Relaxed structures: MgZnO2

The amount of N in strained MgZnO2 was varied, by putting it in place of one O atom (next to 1 Mg and 3 Zn) in cells of 32, 16 and 8 atoms. In each cell the atoms and the lattice normal to the strained plane relaxed.

MgZnO2 (Pmn21), under +1% of biaxial strain in the (001) plane ({100} on the underlying tetragonal axes), relaxed in PBEsol (VASP):
{"group": "Pmn2_1", "cell": {"a": 3.301, "b": 5.527, "c": 5.453}, "sites": [["Mg", "2a", 0, 0.4282, 0.6822], ["O", "2a", 0, 0.0664, 0.6869], ["O", "2a", 0, 0.4373, 0.3171], ["Zn", "2a", 0, 0.0742, 0.3138]]}

N substituting for O (next to 1 Mg and 3 Zn) in MgZnO2 (Pmn21), under +1% of biaxial strain in the (001) plane ({100} on the underlying tetragonal axes), 6.25% N, spin-polarized, relaxed in PBEsol (VASP):
32
Lattice="0 -5.5546 5.4877 0 5.4994 5.4334 -6.6028 -0.0276 5.4605" pbc="T T T"
Zn -0.002 -0.414 1.721
Mg -0.008 -2.388 3.749
O -3.282 -0.376 3.759
O -0.019 -0.376 3.759
Zn -1.651 0.441 4.449
O -1.651 2.448 4.409
O -1.651 -3.14 4.49
Mg -1.651 2.39 6.392
O -1.651 -5.2 6.503
Mg -1.651 -3.189 6.482
O -4.96 0.313 6.486
N -1.651 0.282 6.457
Mg -4.936 2.314 6.451
O -3.324 -2.478 7.209
Zn -3.268 -0.459 7.162
Zn -0.034 -0.459 7.162
O -3.293 3.08 7.188
O -0.008 3.08 7.188
Mg -3.323 -2.402 9.185
O -3.316 -0.407 9.205
Mg -6.581 3.125 9.157
Mg -3.294 3.111 9.183
Zn -4.944 -5.171 9.943
O -4.953 -3.161 9.947
Zn -4.96 0.356 9.916
Zn -1.651 0.352 9.9
O -4.951 2.366 9.92
O -4.945 0.285 11.946
Mg -4.968 2.287 11.911
Zn -3.3 -0.469 12.642
O -6.58 -2.505 12.67
O -6.588 -0.434 14.666

N substituting for O (next to 1 Mg and 3 Zn) in MgZnO2 (Pmn21), under +1% of biaxial strain in the (001) plane ({100} on the underlying tetragonal axes), 12.5% N, spin-polarized, relaxed in PBEsol (VASP):
16
Lattice="3.3014 0.0437 -5.4737 -3.3014 0.0437 -5.4737 -3.3014 5.5271 -0.043" pbc="T T T"
Mg -1.651 2.428 -9.943
Zn -3.266 5.192 -9.27
Mg -3.328 3.221 -7.241
Mg 0.027 3.221 -7.241
O -3.319 5.231 -7.232
Zn 1.651 0.441 -6.469
Zn -1.651 0.495 -6.472
O -1.651 2.515 -6.537
Mg -1.651 2.454 -4.554
N -1.651 0.346 -4.479
O 1.651 0.366 -4.439
O -3.286 3.13 -3.751
O -0.015 3.13 -3.751
Zn -3.337 5.149 -3.797
O -3.284 5.187 -1.758
O -1.651 2.41 -0.989

N substituting for O (next to 1 Mg and 3 Zn) in MgZnO2 (Pmn21), under +1% of biaxial strain in the (001) plane ({100} on the underlying tetragonal axes), 25% N, spin-polarized, relaxed in PBEsol (VASP):
8
Lattice="3.3014 0 0 0 0.0423 -5.519 0 5.5266 -0.042" pbc="T T T"
Mg 1.651 2.449 -4.558
N 1.651 0.332 -4.513
O 0 3.142 -3.772
Zn 0 5.164 -3.824
Mg 0 3.166 -1.788
O 0 5.195 -1.797
Zn 1.651 0.391 -0.964
O 1.651 2.437 -1.03
